Relaxed structures: MgPd2Ga

In MgPd2Ga, every Mg atom was replaced by Al or In. Each began in the structure of MgPd2Ga, and the atoms and the lattice relaxed within its symmetry.

MgPd2Ga (Cmcm), relaxed in PBEsol (our DFT code):
{"group": "Cmcm", "cell": {"a": 6.154, "b": 8.778, "c": 4.374}, "sites": [["Ga", "4c", 0, 0.3617, 0.25], ["Mg", "4c", 0, 0.1247, 0.75], ["Pd", "8g", 0.2364, 0.3808, 0.75]]}

MgPd2Ga (Cmcm), relaxed in SG4 (VASP):
{"group": "Cmcm", "cell": {"a": 6.154, "b": 8.778, "c": 4.375}, "sites": [["Ga", "4c", 0, 0.3621, 0.25], ["Mg", "4c", 0, 0.1248, 0.75], ["Pd", "8g", 0.2366, 0.3807, 0.75]]}

MgPd2Ga (Cmcm), relaxed in AM05 (VASP):
{"group": "Cmcm", "cell": {"a": 6.155, "b": 8.776, "c": 4.372}, "sites": [["Ga", "4c", 0, 0.3626, 0.25], ["Mg", "4c", 0, 0.1248, 0.75], ["Pd", "8g", 0.2365, 0.3805, 0.75]]}

MgPd2Ga (Cmcm), relaxed in r2SCAN+SOC (our DFT code):
{"group": "Cmcm", "cell": {"a": 6.153, "b": 8.827, "c": 4.404}, "sites": [["Ga", "4c", 0, 0.362, 0.25], ["Mg", "4c", 0, 0.1257, 0.75], ["Pd", "8g", 0.2376, 0.3811, 0.75]]}

MgPd2Ga (Cmcm), relaxed in HSE06 (our DFT code):
{"group": "Cmcm", "cell": {"a": 6.186, "b": 8.769, "c": 4.444}, "sites": [["Ga", "4c", 0, 0.3661, 0.25], ["Mg", "4c", 0, 0.1248, 0.75], ["Pd", "8g", 0.2394, 0.3786, 0.75]]}

MgPd2Ga (Cmcm), relaxed in HSEsol (our DFT code):
{"group": "Cmcm", "cell": {"a": 6.139, "b": 8.68, "c": 4.393}, "sites": [["Ga", "4c", 0, 0.366, 0.25], ["Mg", "4c", 0, 0.1246, 0.75], ["Pd", "8g", 0.2389, 0.3786, 0.75]]}

AlPd2Ga (Cmcm), relaxed in PBEsol (our DFT code):
{"group": "Cmcm", "cell": {"a": 6.088, "b": 8.621, "c": 4.326}, "sites": [["Al", "4c", 0, 0.1248, 0.75], ["Ga", "4c", 0, 0.3729, 0.25], ["Pd", "8g", 0.2481, 0.1239, 0.25]]}

AlPd2Ga (Cmcm), relaxed in SG4 (VASP):
{"group": "Cmcm", "cell": {"a": 6.089, "b": 8.619, "c": 4.324}, "sites": [["Al", "4c", 0, 0.1249, 0.75], ["Ga", "4c", 0, 0.3731, 0.25], ["Pd", "8g", 0.2482, 0.1239, 0.25]]}

AlPd2Ga (Cmcm), relaxed in AM05 (VASP):
{"group": "Cmcm", "cell": {"a": 6.083, "b": 8.612, "c": 4.322}, "sites": [["Al", "4c", 0, 0.1248, 0.75], ["Ga", "4c", 0, 0.3728, 0.25], ["Pd", "8g", 0.2485, 0.1238, 0.25]]}

AlPd2Ga (Cmcm), relaxed in r2SCAN+SOC (our DFT code):
{"group": "Cmcm", "cell": {"a": 6.109, "b": 8.654, "c": 4.336}, "sites": [["Al", "4c", 0, 0.1242, 0.75], ["Ga", "4c", 0, 0.372, 0.25], ["Pd", "8g", 0.2487, 0.1238, 0.25]]}

AlPd2Ga (Cmcm), relaxed in HSE06 (our DFT code):
{"group": "Cmcm", "cell": {"a": 6.133, "b": 8.677, "c": 4.319}, "sites": [["Al", "4c", 0, 0.125, 0.75], ["Ga", "4c", 0, 0.3739, 0.25], ["Pd", "8g", 0.2469, 0.1241, 0.25]]}

AlPd2Ga (Cmcm), relaxed in HSEsol (our DFT code):
{"group": "Cmcm", "cell": {"a": 6.075, "b": 8.606, "c": 4.286}, "sites": [["Al", "4c", 0, 0.1251, 0.75], ["Ga", "4c", 0, 0.3737, 0.25], ["Pd", "8g", 0.2479, 0.124, 0.25]]}

InPd2Ga (Cmcm), unstable to distortion according to a learned potential, relaxed in PBEsol (our DFT code):
{"group": "Cmcm", "cell": {"a": 6.818, "b": 8.765, "c": 4.239}, "sites": [["Ga", "4c", 0, 0.3652, 0.25], ["In", "4c", 0, 0.1176, 0.75], ["Pd", "8g", 0.2168, 0.3802, 0.75]]}

InPd2Ga (Cmcm), unstable to distortion according to a learned potential, relaxed in r2SCAN+SOC (our DFT code):
{"group": "Cmcm", "cell": {"a": 6.866, "b": 8.807, "c": 4.259}, "sites": [["Ga", "4c", 0, 0.3656, 0.25], ["In", "4c", 0, 0.1179, 0.75], ["Pd", "8g", 0.2158, 0.3805, 0.75]]}

InPd2Ga (Cmcm), unstable to distortion according to a learned potential, relaxed in HSE06 (our DFT code):
{"group": "Cmcm", "cell": {"a": 6.843, "b": 8.828, "c": 4.272}, "sites": [["Ga", "4c", 0, 0.367, 0.25], ["In", "4c", 0, 0.118, 0.75], ["Pd", "8g", 0.217, 0.3802, 0.75]]}

InPd2Ga (Cmcm), unstable to distortion according to a learned potential, relaxed in HSEsol (our DFT code):
{"group": "Cmcm", "cell": {"a": 6.784, "b": 8.717, "c": 4.226}, "sites": [["Ga", "4c", 0, 0.3663, 0.25], ["In", "4c", 0, 0.1177, 0.75], ["Pd", "8g", 0.217, 0.38, 0.75]]}

AlPd2Ga (Cmcm), held on the lattice of MgPd2Ga, relaxed in r2SCAN (our DFT code):
{"group": "Cmcm", "cell": {"a": 6.154, "b": 8.828, "c": 4.404}, "sites": [["Al", "4c", 0, 0.1236, 0.75], ["Ga", "4c", 0, 0.3713, 0.25], ["Pd", "8g", 0.2487, 0.1236, 0.25]]}

AlPd2Ga (Cmcm), held on the lattice of MgPd2Ga, relaxed in PBEsol (our DFT code):
{"group": "Cmcm", "cell": {"a": 6.155, "b": 8.778, "c": 4.374}, "sites": [["Al", "4c", 0, 0.1244, 0.75], ["Ga", "4c", 0, 0.3729, 0.25], ["Pd", "8g", 0.2476, 0.1241, 0.25]]}

AlPd2Ga (Cmcm), held on the lattice of MgPd2Ga, relaxed in r2SCAN+SOC (our DFT code):
{"group": "Cmcm", "cell": {"a": 6.153, "b": 8.827, "c": 4.404}, "sites": [["Al", "4c", 0, 0.1236, 0.75], ["Ga", "4c", 0, 0.3713, 0.25], ["Pd", "8g", 0.2487, 0.1236, 0.25]]}

AlPd2Ga (Cmcm), held on the lattice of MgPd2Ga, relaxed in HSE06 (our DFT code):
{"group": "Cmcm", "cell": {"a": 6.188, "b": 8.767, "c": 4.444}, "sites": [["Al", "4c", 0, 0.1247, 0.75], ["Ga", "4c", 0, 0.3738, 0.25], ["Pd", "8g", 0.2466, 0.1241, 0.25]]}

AlPd2Ga (Cmcm), held on the lattice of MgPd2Ga, relaxed in HSEsol (our DFT code):
{"group": "Cmcm", "cell": {"a": 6.138, "b": 8.679, "c": 4.394}, "sites": [["Al", "4c", 0, 0.125, 0.75], ["Ga", "4c", 0, 0.3736, 0.25], ["Pd", "8g", 0.2475, 0.1239, 0.25]]}
